Relaxed structures: HfZrSeS3O2

Biaxial strain was applied to a sheet of HfZrSeS3O2 in its plane. Positive strain is tensile. Only the atoms relaxed in the strained cells.

A sheet of HfZrSeS3O2, -2% biaxial strain in its plane, relaxed in PBE (GPAW):
8
Lattice="3.4576 0 0 0 4.9339 0 0 0 18.8809" pbc="T T F"
S 0 0.947 6.209
O 0 2.596 6.785
Zr 1.729 1.804 7.88
S 1.729 4.259 8.829
S 0 1.798 9.848
Hf 0 4.281 10.777
O 1.729 0.143 11.848
Se 1.729 3.298 12.574

A sheet of HfZrSeS3O2, -1% biaxial strain in its plane, relaxed in PBE (GPAW):
8
Lattice="3.4929 0 0 0 4.9842 0 0 0 18.8809" pbc="T T F"
S 0 0.965 6.235
O 0 2.611 6.81
Zr 1.746 1.822 7.894
S 1.746 4.299 8.825
S 0 1.812 9.851
Hf 0 4.326 10.763
O 1.746 0.136 11.819
Se 1.746 3.349 12.554

A sheet of HfZrSeS3O2, +1% biaxial strain in its plane, relaxed in PBE (GPAW):
8
Lattice="3.5634 0 0 0 5.0849 0 0 0 18.8809" pbc="T T F"
S 0 1.001 6.285
O 0 2.643 6.857
Zr 1.782 1.859 7.922
S 1.782 4.376 8.818
S 0 1.841 9.857
Hf 0 4.419 10.735
O 1.782 0.124 11.765
Se 1.782 3.45 12.512

A sheet of HfZrSeS3O2, +2% biaxial strain in its plane, relaxed in PBE (GPAW):
8
Lattice="3.5987 0 0 0 5.1352 0 0 0 18.8809" pbc="T T F"
S 0 1.02 6.31
O 0 2.659 6.882
Zr 1.799 1.877 7.936
S 1.799 4.412 8.814
S 0 1.853 9.86
Hf 0 4.467 10.721
O 1.799 0.119 11.739
Se 1.799 3.5 12.49
